Relaxed structures: MoP

Hydrostatic pressure was applied to MoP. The atoms and the lattice relaxed at each pressure.

MoP (P-6m2), at 2 GPa, relaxed in PBEsol (VASP):
{"group": "P-6m2", "cell": {"a": 3.197, "c": 3.169}, "sites": [["Mo", "1e", "2/3", "1/3", 0], ["P", "1b", 0, 0, 0.5]]}

MoP (P-6m2), at 2 GPa, relaxed in PBE (ABINIT):
{"group": "P-6m2", "cell": {"a": 3.232, "c": 3.192}, "sites": [["Mo", "1e", "2/3", "1/3", 0], ["P", "1b", 0, 0, 0.5]]}

MoP (P-6m2), at 4 GPa, relaxed in PBEsol (VASP):
{"group": "P-6m2", "cell": {"a": 3.187, "c": 3.164}, "sites": [["Mo", "1e", "2/3", "1/3", 0], ["P", "1b", 0, 0, 0.5]]}

MoP (P-6m2), at 4 GPa, relaxed in PBE (ABINIT):
{"group": "P-6m2", "cell": {"a": 3.221, "c": 3.187}, "sites": [["Mo", "1e", "2/3", "1/3", 0], ["P", "1b", 0, 0, 0.5]]}

MoP (P-6m2), at 6 GPa, relaxed in PBEsol (VASP):
{"group": "P-6m2", "cell": {"a": 3.177, "c": 3.159}, "sites": [["Mo", "1e", "2/3", "1/3", 0], ["P", "1b", 0, 0, 0.5]]}

MoP (P-6m2), at 6 GPa, relaxed in PBE (ABINIT):
{"group": "P-6m2", "cell": {"a": 3.21, "c": 3.182}, "sites": [["Mo", "1e", "2/3", "1/3", 0], ["P", "1b", 0, 0, 0.5]]}

MoP (P-6m2), at 8 GPa, relaxed in PBEsol (VASP):
{"group": "P-6m2", "cell": {"a": 3.167, "c": 3.154}, "sites": [["Mo", "1e", "2/3", "1/3", 0], ["P", "1b", 0, 0, 0.5]]}

MoP (P-6m2), at 8 GPa, relaxed in PBE (ABINIT):
{"group": "P-6m2", "cell": {"a": 3.199, "c": 3.177}, "sites": [["Mo", "1e", "2/3", "1/3", 0], ["P", "1b", 0, 0, 0.5]]}

MoP (P-6m2), at 8 GPa, relaxed in r2SCAN (GPAW):
{"group": "P-6m2", "cell": {"a": 3.197, "c": 3.162}, "sites": [["Mo", "1e", "2/3", "1/3", 0], ["P", "1b", 0, 0, 0.5]]}
